Relaxed structures: PtNiGeSi

A uniaxial stress strained PtNiGeSi along [010]. Positive strain is tensile. Indices refer to the conventional cell of the ordered crystal (Pmn21). The atoms and the rest of the lattice relaxed, so that the only stress is the imposed one.

PtNiGeSi (Pmn21), -3% uniaxial strain along [010], relaxed in PBEsol (VASP):
{"group": "Pmn2_1", "cell": {"a": 3.572, "b": 5.344, "c": 5.869}, "sites": [["Ge", "2a", 0, 0.4352, 0.0847], ["Ni", "2a", 0, 0.2493, 0.6916], ["Pt", "2a", 0, 0.7737, 0.813], ["Si", "2a", 0, 0.9253, 0.4107]]}

PtNiGeSi (Pmn21), -1.5% uniaxial strain along [010], relaxed in PBEsol (VASP):
{"group": "Pmn2_1", "cell": {"a": 3.543, "b": 5.427, "c": 5.846}, "sites": [["Ge", "2a", 0, 0.4353, 0.0827], ["Ni", "2a", 0, 0.2473, 0.6916], ["Pt", "2a", 0, 0.7744, 0.8142], ["Si", "2a", 0, 0.9253, 0.4115]]}

PtNiGeSi (Pmn21), +1.5% uniaxial strain along [010], relaxed in PBEsol (VASP):
{"group": "Pmn2_1", "cell": {"a": 3.471, "b": 5.592, "c": 5.821}, "sites": [["Ge", "2a", 0, 0.437, 0.0781], ["Ni", "2a", 0, 0.2431, 0.6918], ["Pt", "2a", 0, 0.7764, 0.8159], ["Si", "2a", 0, 0.9251, 0.4141]]}

PtNiGeSi (Pmn21), +3% uniaxial strain along [010], relaxed in PBEsol (VASP):
{"group": "Pmn2_1", "cell": {"a": 3.44, "b": 5.675, "c": 5.807}, "sites": [["Ge", "2a", 0, 0.4381, 0.0761], ["Ni", "2a", 0, 0.2409, 0.6921], ["Pt", "2a", 0, 0.7774, 0.8165], ["Si", "2a", 0, 0.9251, 0.4153]]}

PtNiGeSi (Pmn21), +3% uniaxial strain along [010], other dimensions held, relaxed in PBEsol (VASP):
{"group": "Pmn2_1", "cell": {"a": 3.508, "b": 5.675, "c": 5.83}, "sites": [["Ge", "2a", 0, 0.4378, 0.0783], ["Ni", "2a", 0, 0.2398, 0.6928], ["Pt", "2a", 0, 0.7758, 0.8153], ["Si", "2a", 0, 0.9278, 0.4136]]}
